Relaxed structures: Mo2CSi

Films of Mo2CSi with (11-20) faces were cut to different thicknesses. Each has the bulk's composition, and bare surfaces. Indices refer to the conventional cell of the ordered crystal (P-6m2). The in-plane lattice was held at the bulk's, and all atoms relaxed.

Mo2CSi (P-6m2), relaxed in r2SCAN:
{"group": "P-6m2", "cell": {"a": 2.978, "c": 6.5}, "sites": [["C", "1f", "2/3", "1/3", 0.5], ["Mo", "2g", 0, 0, 0.2853], ["Si", "1e", "2/3", "1/3", 0]]}

Mo2CSi (P-6m2), relaxed in r2SCAN+SOC:
{"group": "P-6m2", "cell": {"a": 2.978, "c": 6.5}, "sites": [["C", "1f", "2/3", "1/3", 0.5], ["Mo", "2g", 0, 0, 0.2853], ["Si", "1e", "2/3", "1/3", 0]]}

The (11-20) surface of Mo2CSi (P-6m2), 4.4 Å film, relaxed in r2SCAN:
12
Lattice="6.4995 0 0 0 5.1582 0 0 0 15.9549" pbc="T T F"
Si 0 4.44 6.507
C 3.25 4.132 6.562
Mo 1.863 2.69 6.666
Mo 4.636 2.69 6.666
Si 0 1.489 7.977
C 3.25 1.705 7.977
Mo 1.978 5.083 7.977
Mo 4.522 5.083 7.977
Mo 1.863 2.69 9.289
Mo 4.636 2.69 9.289
C 3.25 4.132 9.393
Si 0 4.44 9.448

The (11-20) surface of Mo2CSi (P-6m2), 4.4 Å film, relaxed in PBEsol:
12
Lattice="6.4964 0 0 0 5.1182 0 0 0 15.9549" pbc="T T F"
Si 0 4.346 6.533
C 3.248 4.128 6.578
Mo 1.885 2.661 6.661
Mo 4.612 2.661 6.661
Si 0 1.554 7.977
C 3.248 1.684 7.977
Mo 1.966 5.059 7.977
Mo 4.53 5.059 7.977
Mo 1.885 2.661 9.293
Mo 4.612 2.661 9.293
C 3.248 4.128 9.377
Si 0 4.346 9.422

The (11-20) surface of Mo2CSi (P-6m2), 4.4 Å film, relaxed in r2SCAN+SOC:
12
Lattice="6.5001 0 0 0 5.158 0 0 0 15.9549" pbc="T T F"
Si 0 4.441 6.503
C 3.25 4.131 6.563
Mo 1.863 2.69 6.665
Mo 4.637 2.69 6.665
Si 0 1.489 7.977
C 3.25 1.706 7.977
Mo 1.978 5.083 7.977
Mo 4.522 5.083 7.977
Mo 1.863 2.69 9.29
Mo 4.637 2.69 9.29
C 3.25 4.131 9.392
Si 0 4.441 9.452

The (11-20) surface of Mo2CSi (P-6m2), 5.9 Å film, relaxed in r2SCAN:
16
Lattice="6.4995 0 0 0 5.1582 0 0 0 17.4323" pbc="T T F"
Si 0 4.401 6.52
Mo 1.904 2.723 6.628
Mo 4.595 2.723 6.628
C 3.25 4.152 6.729
Si 0 1.632 7.838
C 3.25 1.62 7.857
Mo 1.878 5.13 8.032
Mo 4.621 5.13 8.032
Mo 1.878 2.551 9.4
Mo 4.621 2.551 9.4
Si 0 4.211 9.595
C 3.25 4.199 9.575
C 3.25 1.573 10.703
Mo 1.904 0.144 10.804
Mo 4.595 0.144 10.804
Si 0 1.822 10.913

The (11-20) surface of Mo2CSi (P-6m2), 5.9 Å film, relaxed in PBEsol:
16
Lattice="6.4964 0 0 0 5.1182 0 0 0 17.4323" pbc="T T F"
Si 0 4.343 6.538
Mo 1.907 2.69 6.641
Mo 4.589 2.69 6.641
C 3.248 4.126 6.737
Si 0 1.64 7.866
C 3.248 1.622 7.884
Mo 1.884 5.094 8.029
Mo 4.613 5.094 8.029
Mo 1.884 2.535 9.404
Mo 4.613 2.535 9.404
C 3.248 4.181 9.549
Si 0 4.199 9.567
C 3.248 1.567 10.695
Mo 1.907 0.131 10.791
Mo 4.589 0.131 10.791
Si 0 1.784 10.895

The (11-20) surface of Mo2CSi (P-6m2), 5.9 Å film, relaxed in r2SCAN+SOC:
16
Lattice="6.5001 0 0 0 5.158 0 0 0 17.4323" pbc="T T F"
Si 0 4.401 6.518
Mo 1.904 2.722 6.628
Mo 4.596 2.722 6.628
C 3.25 4.152 6.729
Si 0 1.632 7.838
C 3.25 1.621 7.858
Mo 1.878 5.129 8.032
Mo 4.622 5.129 8.032
Mo 1.878 2.55 9.4
Mo 4.622 2.55 9.4
Si 0 4.211 9.594
C 3.25 4.2 9.574
C 3.25 1.573 10.703
Mo 1.904 0.143 10.805
Mo 4.596 0.143 10.805
Si 0 1.822 10.914

The (11-20) surface of Mo2CSi (P-6m2), 7.4 Å film, relaxed in r2SCAN:
20
Lattice="6.4995 0 0 0 5.1582 0 0 0 18.9098" pbc="T T F"
Si 0 4.33 6.443
Mo 1.922 2.707 6.609
Mo 4.578 2.707 6.609
C 3.25 4.165 6.697
Si 0 1.701 7.889
C 3.25 1.679 7.955
Mo 1.873 5.141 7.994
Mo 4.627 5.141 7.994
Mo 1.856 2.553 9.455
Mo 4.643 2.553 9.455
Si 0 4.27 9.455
C 3.25 4.255 9.455
Mo 1.873 5.141 10.916
Mo 4.627 5.141 10.916
Si 0 1.701 11.02
C 3.25 1.679 10.954
C 3.25 4.165 12.213
Mo 1.922 2.707 12.301
Mo 4.578 2.707 12.301
Si 0 4.33 12.467

The (11-20) surface of Mo2CSi (P-6m2), 7.4 Å film, relaxed in PBEsol:
20
Lattice="6.4964 0 0 0 5.1182 0 0 0 18.9098" pbc="T T F"
Si 0 4.29 6.475
Mo 1.92 2.678 6.629
Mo 4.576 2.678 6.629
C 3.248 4.139 6.712
Si 0 1.69 7.906
C 3.248 1.672 7.973
Mo 1.882 5.101 8.002
Mo 4.614 5.101 8.002
Mo 1.864 2.537 9.455
Mo 4.632 2.537 9.455
Si 0 4.245 9.455
C 3.248 4.225 9.455
C 3.248 1.672 10.937
Mo 1.882 5.101 10.907
Mo 4.614 5.101 10.907
Si 0 1.69 11.004
C 3.248 4.139 12.198
Mo 1.92 2.678 12.281
Mo 4.576 2.678 12.281
Si 0 4.29 12.435

The (11-20) surface of Mo2CSi (P-6m2), 7.4 Å film, relaxed in r2SCAN+SOC:
20
Lattice="6.5001 0 0 0 5.158 0 0 0 18.9098" pbc="T T F"
Si 0 4.33 6.442
Mo 1.922 2.707 6.608
Mo 4.578 2.707 6.608
C 3.25 4.165 6.697
Si 0 1.702 7.889
C 3.25 1.679 7.955
Mo 1.873 5.14 7.994
Mo 4.627 5.14 7.994
Mo 1.857 2.554 9.455
Mo 4.643 2.554 9.455
Si 0 4.27 9.455
C 3.25 4.257 9.455
Mo 1.873 5.14 10.916
Mo 4.627 5.14 10.916
Si 0 1.702 11.02
C 3.25 1.679 10.955
C 3.25 4.165 12.213
Mo 1.922 2.707 12.302
Mo 4.578 2.707 12.302
Si 0 4.33 12.468

The (11-20) surface of Mo2CSi (P-6m2), 8.9 Å film, relaxed in r2SCAN:
24
Lattice="6.4995 0 0 0 5.1582 0 0 0 20.3872" pbc="T T F"
Si 0 4.341 6.428
Mo 1.923 2.714 6.608
Mo 4.577 2.714 6.608
C 3.25 4.178 6.678
Si 0 1.675 7.856
C 3.25 1.68 7.949
Mo 1.876 5.134 7.983
Mo 4.624 5.134 7.983
Mo 1.853 2.569 9.44
Mo 4.646 2.569 9.44
Si 0 4.295 9.467
C 3.25 4.265 9.504
Si 0 1.716 10.921
C 3.25 1.686 10.883
Mo 1.853 5.148 10.947
Mo 4.646 5.148 10.947
Mo 1.876 2.555 12.404
Mo 4.624 2.555 12.404
C 3.25 4.259 12.438
Si 0 4.254 12.531
C 3.25 1.599 13.709
Mo 1.923 0.135 13.779
Mo 4.577 0.135 13.779
Si 0 1.762 13.959

The (11-20) surface of Mo2CSi (P-6m2), 8.9 Å film, relaxed in PBEsol:
24
Lattice="6.4964 0 0 0 5.1182 0 0 0 20.3872" pbc="T T F"
Si 0 4.299 6.47
Mo 1.923 2.684 6.633
Mo 4.573 2.684 6.633
C 3.248 4.151 6.701
Si 0 1.668 7.879
C 3.248 1.672 7.973
Mo 1.885 5.096 8
Mo 4.612 5.096 8
Mo 1.861 2.55 9.447
Mo 4.635 2.55 9.447
C 3.248 4.233 9.508
Si 0 4.264 9.467
Si 0 1.705 10.92
C 3.248 1.674 10.88
Mo 1.861 5.109 10.94
Mo 4.635 5.109 10.94
Mo 1.885 2.537 12.387
Mo 4.612 2.537 12.387
C 3.248 4.231 12.414
Si 0 4.227 12.508
C 3.248 1.591 13.687
Mo 1.923 0.125 13.754
Mo 4.573 0.125 13.754
Si 0 1.74 13.917

The (11-20) surface of Mo2CSi (P-6m2), 8.9 Å film, relaxed in r2SCAN+SOC:
24
Lattice="6.5001 0 0 0 5.158 0 0 0 20.3872" pbc="T T F"
Si 0 4.343 6.43
Mo 1.923 2.715 6.608
Mo 4.577 2.715 6.608
C 3.25 4.178 6.68
Si 0 1.673 7.855
C 3.25 1.68 7.948
Mo 1.876 5.134 7.985
Mo 4.624 5.134 7.985
Mo 1.854 2.567 9.44
Mo 4.646 2.567 9.44
Si 0 4.294 9.468
C 3.25 4.264 9.505
Si 0 1.715 10.92
C 3.25 1.685 10.882
Mo 1.854 5.146 10.947
Mo 4.646 5.146 10.947
Mo 1.876 2.555 12.402
Mo 4.624 2.555 12.402
C 3.25 4.259 12.439
Si 0 4.252 12.532
C 3.25 1.599 13.707
Mo 1.923 0.136 13.779
Mo 4.577 0.136 13.779
Si 0 1.764 13.957
